Relaxed structures: Co3O4

The amount of C in Co3O4 was varied, by putting it in place of one O atom in cells of 28 and 14 atoms. In each cell the atoms and the lattice relaxed.

C substituting for O in Co3O4 (Fd-3m), 6.25% C, spin-polarized, relaxed in PBE (VASP) (doubtful):
28
Lattice="2.8685 2.8685 -4.0567 2.8712 2.8385 4.0374 5.7421 -5.7095 0.0231" pbc="T T T"
Co 7.175 -2.831 -3.022
O 5.741 -1.535 -2.911
Co 2.878 0.014 -2.012
O 4.448 -2.829 -1.083
O 7.031 -2.849 -1.1
Co 5.745 1.407 -1.087
O 4.447 2.843 -1.135
Co 5.735 -4.272 -0.985
Co 5.751 -1.42 -0.994
O 4.457 0.007 -0.9
O 7.04 0.007 -0.888
Co 2.865 -2.839 0.019
Co 2.877 2.843 -0.012
O 5.685 -4.384 0.92
O 5.757 -1.276 0.926
O 5.724 4.42 0.889
Co 1.486 -0.092 0.986
Co 4.269 -0.07 1
Co 7.17 0.022 1.029
O 5.79 1.319 0.97
C 2.879 -1.323 1.1
O 8.608 -1.287 1.121
O 2.868 1.264 1.098
Co 5.737 -2.855 2.037
O 4.166 -0.001 2.945
Co 2.861 1.409 3.019
O 7.318 -2.867 3.147
O 4.149 2.845 3.117

C substituting for O in Co3O4 (Fd-3m), 12.5% C, spin-polarized, relaxed in PBE (VASP) (doubtful):
14
Lattice="-2.8733 -2.8733 4.0635 -2.8733 2.8165 4.0233 -5.7466 0 0" pbc="T T T"
Co -4.277 -0.055 1
Co -1.469 -0.055 1
O -7.321 -0.011 2.943
O -4.172 -0.011 2.943
Co -2.873 -1.459 2.985
Co -2.873 1.396 3.019
Co -5.747 -0.01 4.056
O -8.62 1.532 4.942
O -8.62 -1.531 5.013
C -5.747 1.512 5.133
O -5.747 -1.585 5.169
Co -8.62 -0.034 6.071
O -10.201 -0.049 7.179
O -7.038 -0.049 7.179
